Relaxed structures: GaAs

In a sheet of GaAs, every As atom was replaced by P or Sb. Each began in the structure of GaAs, and the atoms and the in-plane lattice relaxed within its symmetry.

A sheet of GaAs, unstable to distortion according to a learned potential, relaxed in LDA (GPAW):
2
Lattice="4.0281 0 0 -2.0141 3.4884 0 0 0 13" pbc="T T F"
Ga 0 0 6.5
As 0 2.326 6.5

A sheet of GaAs, unstable to distortion according to a learned potential, relaxed in r2SCAN+D4 (VASP):
2
Lattice="4.0299 0 0 -2.015 3.49 0 0 0 13" pbc="T T F"
Ga 0 0 6.5
As 0 2.327 6.5

A sheet of GaAs, unstable to distortion according to a learned potential, relaxed in PBE+D3(BJ) (CP2K):
2
Lattice="4.1019 0 0 -2.051 3.5524 0 0 0 13" pbc="T T F"
Ga 0 0 6.5
As 0 2.368 6.5

A sheet of GaP, unstable to distortion according to a learned potential, relaxed in LDA (GPAW):
2
Lattice="3.8862 0 0 -1.9431 3.3655 0 0 0 13" pbc="T T F"
Ga 0 0 6.5
P 0 2.244 6.5

A sheet of GaP, unstable to distortion according to a learned potential, relaxed in r2SCAN+D4 (VASP):
2
Lattice="3.8768 0 0 -1.9384 3.3574 0 0 0 13" pbc="T T F"
Ga 0 0 6.5
P 0 2.238 6.5

A sheet of GaP, unstable to distortion according to a learned potential, relaxed in PBE+D3(BJ) (CP2K):
2
Lattice="3.9162 0 0 -1.9581 3.3916 0 0 0 13" pbc="T T F"
Ga 0 0 6.5
P 0 2.261 6.5

A sheet of GaSb, unstable to distortion according to a learned potential, relaxed in r2SCAN+D4 (VASP):
2
Lattice="4.388 0 0 -2.194 3.8001 0 0 0 13" pbc="T T F"
Ga 0 0 6.5
Sb 0 2.533 6.5

A sheet of GaP, held on the lattice of GaAs, relaxed in PBE (VASP):
2
Lattice="4.1017 0 0 -2.0509 3.5522 0 0 0 13" pbc="T T F"
Ga 0 0 6.5
P 0 2.368 6.5

A sheet of GaP, held on the lattice of GaAs, relaxed in LDA (GPAW):
2
Lattice="4.0281 0 0 -2.0141 3.4885 0 0 0 13" pbc="T T F"
Ga 0 0 6.5
P 0 2.326 6.5

A sheet of GaP, held on the lattice of GaAs, relaxed in r2SCAN+D4 (VASP):
2
Lattice="4.0299 0 0 -2.0149 3.49 0 0 0 13" pbc="T T F"
Ga 0 0 6.5
P 0 2.327 6.5

A sheet of GaP, held on the lattice of GaAs, relaxed in PBE+D3(BJ) (CP2K):
2
Lattice="4.1019 0 0 -2.051 3.5524 0 0 0 13" pbc="T T F"
Ga 0 0 6.5
P 0 2.368 6.5
